Hf4Ti2SiGeO16 (P-4m2)

Hf4Ti2SiGeO16 was derived from Hf2SnSiO8 (I-4m2; itself made from HfSiO4 by substitution) by replacing 50% of the Si by Ge in an ordered pattern, then replacing Sn by Ti.

Structure relaxed by PBEsol in a DFT program. Also run on that structure: r2SCAN. Relaxed separately: the machine-learned potential PET-OMat-S.

Computing times, on virtual CPUs of a shared Intel Xeon (Granite Rapids) server
Method | k-points | One run
PBEsol | 5×5×5 | 3 min on 2 CPUs
r2SCAN | 5×5×5 | 2.2 min on 1 CPU
PET-OMat-S | n/a | under 1 s on 1 CPU
One run is the wall time to compute the 24-atom cell from scratch, at fixed geometry with those k-points, plus any analysis of its bands, orbitals and charges, which differs between methods.

Property | Method and value
Band gap (eV) | PBEsol gives 3.89, r2SCAN gives 4.40
Formation energy (eV/atom) | PBEsol gives −3.086
Volume per atom (Å³) | PBEsol gives 11.61, PET-OMat-S gives 11.87
Bulk modulus (GPa) | PET-OMat-S gives 203

In PBEsol the gap is direct; the valence edge is mainly O p; the conduction edge is mainly Ti d and Hf d.

At 0 K, PET-OMat-S finds no imaginary vibration at the zone centre.

{"space_group": "P-4m2 (No. 115)", "abc_angstrom": [6.691, 6.691, 6.227], "angles": [90, 90, 90], "sites": [["O", "4k", 0.5, 0.3168, 0.1757], ["O", "4j", 0.1887, 0, 0.3055], ["O", "4j", 0, 0.3076, 0.0563], ["O", "4k", 0.1923, 0.5, 0.4556], ["Ge", "1d", 0, 0, 0.5], ["Si", "1b", 0.5, 0.5, 0], ["Ti", "2g", 0, 0.5, 0.2555], ["Hf", "1a", 0, 0, 0], ["Hf", "1c", 0.5, 0.5, 0.5], ["Hf", "2g", 0.5, 0, 0.2412]]}

Hf has 8 O at 2.08 to 2.36 Å; Ti has 4 O at 1.79 Å; Si has 4 O at 1.64 Å.